Relaxed structures: Ga3AlB2P6

One point defect at a time was put into Ga3AlB2P6: Ga-on-B antisite; P vacancy (next to 1 Al and 3 Ga); Ga vacancy (site 1 of 2). The perfect cell has 36 atoms. Its lattice was held, and the atoms relaxed.

A neutral Ga-on-B antisite in Ga3AlB2P6 (Cm), 36-atom cell, relaxed in PBE:
36
Lattice="-3.67 -4.2303 -6.0189 1.8285 5.2935 -6.0189 7.3181 -4.2251 -6.0094" pbc="T T T"
Al 5.448 -3.158 -17.999
P 3.672 -2.124 -14.345
B 5.469 -5.259 -12.07
Ga -0.009 -2.084 -12.032
Al 3.654 -2.111 -12.044
B 7.206 -2.121 -12.005
P 3.665 0.266 -11.453
P 3.69 -6.115 -11.41
P 5.625 -3.278 -11.396
P 7.072 -0.147 -11.378
P 1.791 -3.47 -11.33
P 0.22 0.152 -11.313
Ga 0.028 -6.295 -9.099
Ga 3.73 0.022 -9.1
Ga 1.735 3.121 -9.095
Ga 3.709 -6.287 -9.026
Ga 1.827 -3.276 -8.981
Ga 5.478 -3.168 -9.024
Ga -1.845 -3.127 -8.983
Ga 7.284 -0.066 -9.031
Ga 0.005 0.042 -8.975
P 1.875 -1.078 -8.331
P 3.663 2.157 -8.328
P -1.837 -1.025 -8.054
P -0.036 -4.227 -8.032
P 3.684 -4.224 -8.002
P 5.491 -1.074 -8.031
P -0.028 2.114 -7.99
B 3.666 -4.223 -6.015
B -0.006 -4.136 -6.028
Al 1.829 -1.06 -6.022
B 5.546 -1.127 -6.031
P -0.223 -2.189 -5.433
P 3.889 -2.219 -5.418
P 1.605 1.234 -5.313
P -0.006 -0.045 -2.244

A neutral Ga vacancy (site 1 of 2) in Ga3AlB2P6 (Cm), 36-atom cell, spin-polarized, relaxed in PBE:
35
Lattice="-3.67 -4.2303 -6.0189 1.8285 5.2935 -6.0189 7.3181 -4.2251 -6.0094" pbc="T T T"
P 3.277 -1.892 -14.712
Al 3.536 -2.041 -12.254
B 1.856 -5.324 -12.025
Al -1.825 1.054 -12.028
B 5.539 1.055 -12.025
P 5.615 -3.242 -11.483
P 3.712 -6.076 -11.41
P 1.603 -3.323 -11.407
P 7.117 -0.177 -11.41
P 0.207 -0.119 -11.354
P 3.68 0.273 -11.407
Ga 5.42 -3.129 -9.087
Ga 3.607 -6.316 -9.032
Ga 1.724 -3.319 -8.992
Ga -1.771 -3.144 -9.006
Ga 0.043 -0.025 -8.976
Ga 7.273 0.034 -9.032
Ga 3.736 0.166 -8.992
Ga 1.838 3.106 -9.006
P 1.921 -1.109 -8.213
P -0.087 -4.466 -8.012
P 3.655 -4.218 -8.021
P 5.48 -1.056 -8.021
P -1.835 -1.016 -8.038
P -0.037 2.097 -8.038
P 3.824 2.308 -8.012
B -0.016 -4.228 -6.036
B -1.822 -1.023 -6.041
B -0.025 2.089 -6.041
B 3.654 2.128 -6.036
Al 1.915 -1.105 -5.867
P -0.206 -2.249 -5.377
P 1.845 1.303 -5.377
P 4.03 -2.327 -5.231
P -0.025 0.014 -2.315
